Relaxed structures: ZnGeAs2

In ZnGeAs2, a fraction x of the Zn atoms was replaced by Cd. Every composition used one cell of 12 atoms with 3 of these sites, and the atoms and the lattice relaxed.

ZnGeAs2 (C2), relaxed in r2SCAN (our DFT code):
{"group": "C2", "cell": {"a": 5.63, "b": 5.628, "c": 5.687, "beta": 90.01}, "sites": [["As", "4c", 0.2499, 0.25, 0.2435], ["Ge", "2b", 0, 0.5001, 0.5], ["Zn", "2a", 0, 0.9999, 0]]}

ZnGeAs2 (C2), relaxed in PBEsol (our DFT code):
{"group": "C2", "cell": {"a": 5.627, "b": 5.624, "c": 5.653, "beta": 90.01}, "sites": [["As", "4c", 0.2498, 0.25, 0.2413], ["Ge", "2b", 0, 0.5002, 0.5], ["Zn", "2a", 0, 0.9998, 0]]}

ZnGeAs2 (C2), relaxed in HSE06 (our DFT code):
{"group": "C2", "cell": {"a": 5.637, "b": 5.636, "c": 5.726, "beta": 90.01}, "sites": [["As", "4c", 0.2499, 0.25, 0.2462], ["Ge", "2b", 0, 0.5, 0.5], ["Zn", "2a", 0, 0.9999, 0]]}

ZnGeAs2 (C2), relaxed in optB88-vdW (SIESTA):
{"group": "C2", "cell": {"a": 5.773, "b": 5.769, "c": 5.8, "beta": 90.02}, "sites": [["As", "4c", 0.2498, 0.25, 0.2419], ["Ge", "2b", 0, 0.5001, 0.5], ["Zn", "2a", 0, 0.9998, 0]]}

Zn2CdGe3As6 (C2), relaxed in PBEsol (our DFT code):
{"group": "C2", "cell": {"a": 12.849, "b": 5.68, "c": 8.095, "beta": 109.19}, "sites": [["As", "4c", 0.0032, 0.2625, 0.258], ["As", "4c", 0.1693, 0.7543, 0.5798], ["As", "4c", 0.1717, 0.7332, 0.09], ["Cd", "2a", 0, 0.9975, 0], ["Ge", "2b", 0, 0.0033, 0.5], ["Ge", "4c", 0.1675, 0.4991, 0.8296], ["Zn", "4c", 0.1682, 0.5005, 0.3391]]}

Zn2CdGe3As6 (C2), relaxed in HSE06 (our DFT code):
{"group": "C2", "cell": {"a": 12.994, "b": 5.687, "c": 8.157, "beta": 109.84}, "sites": [["As", "4c", 0.0014, 0.2616, 0.259], ["As", "4c", 0.1676, 0.7538, 0.5814], ["As", "4c", 0.1728, 0.7346, 0.0878], ["Cd", "2a", 0, 0.998, 0], ["Ge", "2b", 0, 0.003, 0.5], ["Ge", "4c", 0.1674, 0.4992, 0.8298], ["Zn", "4c", 0.1681, 0.5004, 0.3382]]}

Zn2CdGe3As6 (C2), relaxed in optB88-vdW (SIESTA):
{"group": "C2", "cell": {"a": 13.186, "b": 5.828, "c": 8.306, "beta": 109.17}, "sites": [["As", "4c", 0.0029, 0.2617, 0.257], ["As", "4c", 0.1687, 0.7543, 0.5804], ["As", "4c", 0.1717, 0.7342, 0.0902], ["Cd", "2a", 0, 0.9964, 0], ["Ge", "2b", 0, 0.004, 0.5], ["Ge", "4c", 0.1674, 0.4995, 0.8303], ["Zn", "4c", 0.1684, 0.5001, 0.34]]}

ZnCd2Ge3As6 (C2), relaxed in PBEsol (our DFT code):
{"group": "C2", "cell": {"a": 13.119, "b": 5.721, "c": 8.228, "beta": 110.03}, "sites": [["As", "4c", 0.0049, 0.5718, 0.2568], ["As", "4c", 0.1616, 0.0775, 0.0876], ["As", "4c", 0.1642, 0.1005, 0.5759], ["Cd", "4c", 0.1659, 0.8314, 0.8273], ["Ge", "2a", 0, 0.3315, 0], ["Ge", "4c", 0.1656, 0.8356, 0.3376], ["Zn", "2b", 0, 0.3347, 0.5]]}

ZnCd2Ge3As6 (C2), relaxed in HSE06 (our DFT code):
{"group": "C2", "cell": {"a": 13.265, "b": 5.725, "c": 8.286, "beta": 110.7}, "sites": [["As", "4c", 0.006, 0.5726, 0.2545], ["As", "4c", 0.1607, 0.0787, 0.0894], ["As", "4c", 0.1659, 0.0986, 0.575], ["Cd", "4c", 0.1658, 0.8322, 0.8285], ["Ge", "2a", 0, 0.3314, 0], ["Ge", "4c", 0.1658, 0.8351, 0.3372], ["Zn", "2b", 0, 0.3344, 0.5]]}

CdGeAs2 (C2), relaxed in r2SCAN (our DFT code):
{"group": "C2", "cell": {"a": 5.753, "b": 5.748, "c": 6.139, "beta": 90.02}, "sites": [["As", "4c", 0.2499, 0.75, 0.7324], ["Cd", "2a", 0, 0.0001, 0], ["Ge", "2b", 0, 0.4998, 0.5]]}

CdGeAs2 (C2), relaxed in PBEsol (our DFT code):
{"group": "C2", "cell": {"a": 5.755, "b": 5.747, "c": 6.077, "beta": 90.04}, "sites": [["As", "4c", 0.2496, 0.7501, 0.7352], ["Cd", "2a", 0, 0.0004, 0], ["Ge", "2b", 0, 0.4995, 0.5]]}

CdGeAs2 (C2), relaxed in HSE06 (our DFT code):
{"group": "C2", "cell": {"a": 5.754, "b": 5.751, "c": 6.147, "beta": 90.01}, "sites": [["As", "4c", 0.25, 0.75, 0.7317], ["Cd", "2a", 0, 0.0001, 0], ["Ge", "2b", 0, 0.4999, 0.5]]}

CdGeAs2 (C2), relaxed in optB88-vdW (SIESTA):
{"group": "C2", "cell": {"a": 5.907, "b": 5.902, "c": 6.213, "beta": 90.03}, "sites": [["As", "4c", 0.2496, 0.7501, 0.7361], ["Cd", "2a", 0, 0.0004, 0], ["Ge", "2b", 0, 0.4995, 0.5]]}
